Relaxed structures: Zn4HfGeO8

In Zn4HfGeO8, every Zn atom was replaced by Mg, Cu or Cd. Each began in the structure of Zn4HfGeO8, and the atoms and the lattice relaxed within its symmetry.

Zn4HfGeO8 (C2/m), relaxed in r2SCAN (VASP):
{"group": "C2/m", "cell": {"a": 10.467, "b": 5.939, "c": 6.082, "beta": 124.6}, "sites": [["Ge", "2b", 0, 0.5, 0], ["Hf", "2d", 0, 0.5, 0.5], ["O", "4i", 0.2188, 0.5, 0.2274], ["O", "4i", 0.2362, 0.5, 0.7148], ["O", "8j", 0.002, 0.274, 0.7655], ["Zn", "4f", 0.25, 0.25, 0.5], ["Zn", "4i", 0.1395, 0, 0.8989]]}

Zn4HfGeO8 (C2/m), relaxed in PBEsol (Quantum ESPRESSO):
{"group": "C2/m", "cell": {"a": 10.434, "b": 5.929, "c": 6.08, "beta": 124.52}, "sites": [["Ge", "2b", 0, 0.5, 0], ["Hf", "2d", 0, 0.5, 0.5], ["O", "4i", 0.2197, 0.5, 0.2291], ["O", "4i", 0.2373, 0.5, 0.7157], ["O", "8j", 0.0024, 0.273, 0.7656], ["Zn", "4f", 0.25, 0.25, 0.5], ["Zn", "4i", 0.1399, 0, 0.8994]]}

Mg4HfGeO8 (C2/m), relaxed in PBEsol (Quantum ESPRESSO):
{"group": "C2/m", "cell": {"a": 10.455, "b": 5.989, "c": 6.069, "beta": 125.36}, "sites": [["Ge", "2b", 0, 0.5, 0], ["Hf", "2d", 0, 0.5, 0.5], ["Mg", "4e", 0.25, 0.25, 0], ["Mg", "4i", 0.1369, 0, 0.378], ["O", "4i", 0.2201, 0.5, 0.2111], ["O", "4i", 0.2372, 0.5, 0.761], ["O", "8j", 0.0023, 0.2721, 0.7637]]}

Cu4HfGeO8 (C2/m), spin-polarized, relaxed in PBEsol (Quantum ESPRESSO):
{"group": "C2/m", "cell": {"a": 10.364, "b": 5.887, "c": 6.056, "beta": 125.54}, "sites": [["Cu", "4f", 0.25, 0.25, 0.5], ["Cu", "4i", 0.1392, 0, 0.8907], ["Ge", "2b", 0, 0.5, 0], ["Hf", "2d", 0, 0.5, 0.5], ["O", "4i", 0.2253, 0.5, 0.2398], ["O", "4i", 0.2434, 0.5, 0.7172], ["O", "8j", 0.0022, 0.2739, 0.2367]]}

Cd4HfGeO8 (C2/m), relaxed in PBEsol (Quantum ESPRESSO):
{"group": "C2/m", "cell": {"a": 11.233, "b": 6.339, "c": 6.281, "beta": 123.03}, "sites": [["Cd", "4f", 0.25, 0.25, 0.5], ["Cd", "4i", 0.1361, 0, 0.8907], ["Ge", "2b", 0, 0.5, 0], ["Hf", "2d", 0, 0.5, 0.5], ["O", "4i", 0.1988, 0.5, 0.2026], ["O", "4i", 0.2167, 0.5, 0.7086], ["O", "8j", 0.001, 0.2884, 0.7626]]}

Cd4HfGeO8 (C2/m), held on the lattice of Zn4HfGeO8, relaxed in r2SCAN (VASP):
{"group": "C2/m", "cell": {"a": 10.467, "b": 5.939, "c": 6.082, "beta": 124.6}, "sites": [["Cd", "4f", 0.25, 0.25, 0.5], ["Cd", "4i", 0.1264, 0, 0.868], ["Ge", "2b", 0, 0.5, 0], ["Hf", "2d", 0, 0.5, 0.5], ["O", "4i", 0.2069, 0.5, 0.2081], ["O", "4i", 0.2276, 0.5, 0.7277], ["O", "8j", 0.0007, 0.29, 0.7678]]}

Cd4HfGeO8 (C2/m), held on the lattice of Zn4HfGeO8, relaxed in PBEsol (Quantum ESPRESSO):
{"group": "C2/m", "cell": {"a": 10.434, "b": 5.929, "c": 6.08, "beta": 124.52}, "sites": [["Cd", "4f", 0.25, 0.25, 0.5], ["Cd", "4i", 0.1268, 0, 0.8689], ["Ge", "2b", 0, 0.5, 0], ["Hf", "2d", 0, 0.5, 0.5], ["O", "4i", 0.208, 0.5, 0.2102], ["O", "4i", 0.229, 0.5, 0.7288], ["O", "8j", 0.0012, 0.2892, 0.7683]]}
